Relaxed structures: YVO4

In YVO4, one Y atom in 4 was replaced by Cd, Sn or La. All runs used one cell of 24 atoms, in which the atoms and the lattice relaxed.

Cd substituting for Y in YVO4 (I41/a), 1 in 4, spin-polarized, relaxed in r2SCAN:
24
Lattice="-2.5017 2.512 5.6179 2.5017 -2.512 5.6179 5.0331 5.0537 0" pbc="T T T"
O 1.27 0.716 1.88
O 3.806 4.328 1.905
V 2.509 0.007 2.816
Cd 0.007 2.519 2.808
V 2.524 5.046 2.816
O 1.77 -1.28 3.716
O 3.248 1.295 3.716
O 1.817 3.796 3.753
O 3.231 6.296 3.753
O 0.734 1.249 4.721
O 4.286 3.748 4.703
Y 2.518 -2.487 5.623
Y 2.5 2.502 5.623
V 0.029 5.041 5.608
V 5.019 5.051 5.608
O 1.226 -0.739 6.515
O 3.792 0.754 6.515
O 1.305 4.318 6.518
O 3.743 5.774 6.518
O 1.247 1.811 7.497
O 3.743 3.253 7.523
Y 2.524 5.046 8.418
O 1.782 1.278 10.339
O 3.264 3.833 10.32

Cd substituting for Y in YVO4 (I41/a), 1 in 4, spin-polarized, relaxed in PBEsol:
24
Lattice="-2.4973 2.5023 5.5835 2.4973 -2.5023 5.5835 5.0079 5.0179 0" pbc="T T T"
O 1.259 0.712 1.857
O 3.789 4.289 1.885
V 2.501 0.003 2.795
Cd 0.003 2.506 2.793
V 2.507 5.015 2.797
O 1.765 -1.282 3.698
O 3.236 1.289 3.698
O 1.798 3.769 3.735
O 3.216 6.26 3.735
O 0.74 1.243 4.688
O 4.265 3.721 4.668
Y 2.508 -2.483 5.585
Y 2.493 2.49 5.585
V 0.02 5.015 5.578
V 4.994 5.014 5.578
O 1.231 -0.746 6.484
O 3.771 0.752 6.484
O 1.298 4.286 6.488
O 3.716 5.744 6.488
O 1.245 1.797 7.441
O 3.723 3.238 7.469
Y 2.507 5.015 8.37
O 1.764 1.266 10.271
O 3.247 3.805 10.251

Cd substituting for Y in YVO4 (I41/a), 1 in 4, spin-polarized, relaxed in r2SCAN+D3(BJ)-ATM:
24
Lattice="-2.4949 2.5068 5.6003 2.4949 -2.5068 5.6003 5.0228 5.0465 0" pbc="T T T"
O 1.267 0.718 1.872
O 3.798 4.32 1.897
V 2.503 0.008 2.808
Cd 0.008 2.515 2.799
V 2.52 5.038 2.808
O 1.762 -1.277 3.708
O 3.245 1.294 3.708
O 1.81 3.79 3.744
O 3.23 6.287 3.744
O 0.736 1.247 4.702
O 4.274 3.743 4.685
Y 2.511 -2.481 5.606
Y 2.495 2.498 5.606
V 0.03 5.032 5.589
V 5.009 5.045 5.589
O 1.223 -0.738 6.498
O 3.783 0.755 6.498
O 1.302 4.308 6.501
O 3.737 5.768 6.501
O 1.245 1.805 7.472
O 3.736 3.25 7.497
Y 2.52 5.038 8.391
O 1.775 1.276 10.302
O 3.261 3.827 10.285

Sn substituting for Y in YVO4 (I41/a), 1 in 4, relaxed in r2SCAN:
24
Lattice="-2.4932 2.4998 5.5726 2.4932 -2.4998 5.5726 5.001 5.0142 0" pbc="T T T"
O 1.211 0.778 1.927
O 3.761 4.271 1.867
V 2.497 0.004 2.823
Y 4.997 2.511 2.791
O 1.726 3.706 3.641
O 3.282 6.315 3.641
O 1.74 -1.258 3.714
O 3.253 1.265 3.714
O 0.725 1.295 4.657
O 4.239 3.764 4.669
Y 2.497 -2.492 5.574
V 0 0.015 5.565
Y 2.497 2.5 5.574
V 0.007 4.992 5.565
O 1.281 -0.708 6.473
O 3.713 0.715 6.473
O 1.262 4.249 6.482
O 3.746 5.772 6.482
O 3.741 3.25 7.44
O 1.289 1.729 7.5
V 4.997 2.511 8.344
Sn 2.497 0.004 8.355
O 1.775 1.212 10.23
O 3.263 3.757 10.241

Sn substituting for Y in YVO4 (I41/a), 1 in 4, relaxed in PBEsol:
24
Lattice="-2.489 2.4934 5.5486 2.489 -2.4934 5.5486 4.9878 4.9966 0" pbc="T T T"
O 1.216 0.764 1.899
O 3.76 4.254 1.857
V 2.491 0.002 2.808
Y 4.985 2.501 2.778
O 1.732 3.704 3.647
O 3.26 6.284 3.647
O 1.74 -1.265 3.698
O 3.243 1.27 3.698
O 0.732 1.287 4.637
O 4.233 3.74 4.645
Y 2.49 -2.49 5.549
V -0.002 0.012 5.544
Y 2.493 2.495 5.549
V 0.007 4.98 5.544
O 1.276 -0.72 6.45
O 3.707 0.724 6.45
O 1.267 4.239 6.456
O 3.726 5.749 6.456
O 1.278 1.735 7.447
O 3.722 3.241 7.406
Sn 2.491 0.002 8.318
V 4.985 2.501 8.304
O 1.762 1.211 10.186
O 3.249 3.755 10.194

Sn substituting for Y in YVO4 (I41/a), 1 in 4, relaxed in r2SCAN+D3(BJ)-ATM:
24
Lattice="-2.4867 2.4942 5.5522 2.4867 -2.4942 5.5522 4.9901 5.0052 0" pbc="T T T"
O 1.206 0.783 1.92
O 3.751 4.261 1.857
V 2.491 0.004 2.813
Y 4.986 2.507 2.781
O 1.717 3.694 3.627
O 3.282 6.308 3.627
O 1.731 -1.253 3.705
O 3.251 1.262 3.705
O 0.725 1.295 4.635
O 4.224 3.76 4.648
V 0.001 0.016 5.544
V 0.007 4.981 5.544
Y 2.491 -2.487 5.554
Y 2.491 2.495 5.554
O 1.281 -0.707 6.453
O 3.701 0.715 6.453
O 1.258 4.236 6.463
O 3.741 5.766 6.463
O 3.734 3.247 7.409
O 1.289 1.72 7.472
Sn 2.491 0.004 8.323
V 4.986 2.507 8.316
O 1.77 1.208 10.188
O 3.261 3.748 10.2

La substituting for Y in YVO4 (I41/a), 1 in 4, relaxed in r2SCAN:
24
Lattice="-2.5326 2.5357 5.6958 2.5326 -2.5357 5.6958 5.0708 5.0769 0" pbc="T T T"
O 1.277 0.664 1.873
O 3.834 4.362 1.974
La 0.001 2.537 2.851
V 2.537 5.076 2.867
O 1.84 -1.314 3.716
O 3.228 1.317 3.716
O 1.85 3.837 3.831
O 3.224 6.315 3.831
O 0.765 1.246 4.837
O 4.36 3.77 4.774
V 5.084 0.027 5.692
Y 2.556 2.564 5.697
V 5.055 5.052 5.692
Y 2.518 7.587 5.697
O 1.245 -0.789 6.577
O 3.823 0.792 6.577
O 1.303 4.391 6.594
O 3.77 5.76 6.594
O 1.258 1.874 7.569
O 3.772 3.253 7.67
V 0.001 2.537 8.526
Y 2.537 5.076 8.542
O 1.771 1.292 10.533
O 3.246 3.845 10.47

La substituting for Y in YVO4 (I41/a), 1 in 4, relaxed in PBEsol:
24
Lattice="-2.5199 2.5231 5.6566 2.5199 -2.5231 5.6566 5.0456 5.0518 0" pbc="T T T"
O 1.266 0.668 1.855
O 3.821 4.334 1.952
La 0.001 2.524 2.831
V 2.524 5.05 2.844
O 1.824 -1.313 3.698
O 3.218 1.316 3.698
O 1.834 3.813 3.81
O 3.215 6.287 3.81
O 4.334 3.747 4.735
O 0.769 1.246 4.796
V 5.059 0.025 5.653
Y 2.544 2.551 5.658
V 5.029 5.029 5.653
Y 2.504 7.55 5.658
O 1.243 -0.79 6.54
O 3.8 0.793 6.54
O 1.303 4.362 6.554
O 3.745 5.738 6.554
O 1.257 1.858 7.512
O 3.748 3.244 7.609
V 0.001 2.524 8.471
Y 2.524 5.05 8.483
O 3.234 3.831 10.392
O 1.754 1.28 10.453

La substituting for Y in YVO4 (I41/a), 1 in 4, relaxed in r2SCAN+D3(BJ)-ATM:
24
Lattice="-2.5275 2.5308 5.6788 2.5275 -2.5308 5.6788 5.0609 5.0675 0" pbc="T T T"
O 1.275 0.665 1.865
O 3.827 4.351 1.965
La 0.001 2.532 2.842
V 2.532 5.066 2.857
O 1.834 -1.312 3.707
O 3.224 1.315 3.707
O 1.843 3.831 3.822
O 3.221 6.301 3.822
O 0.767 1.243 4.82
O 4.349 3.763 4.757
V 5.075 0.027 5.675
Y 2.551 2.559 5.68
V 5.044 5.043 5.675
Y 2.513 7.573 5.68
O 1.241 -0.79 6.561
O 3.817 0.793 6.561
O 1.302 4.38 6.576
O 3.762 5.752 6.576
O 1.255 1.868 7.544
O 3.764 3.25 7.644
V 0.001 2.532 8.503
Y 2.532 5.066 8.516
O 3.242 3.838 10.436
O 1.764 1.29 10.499
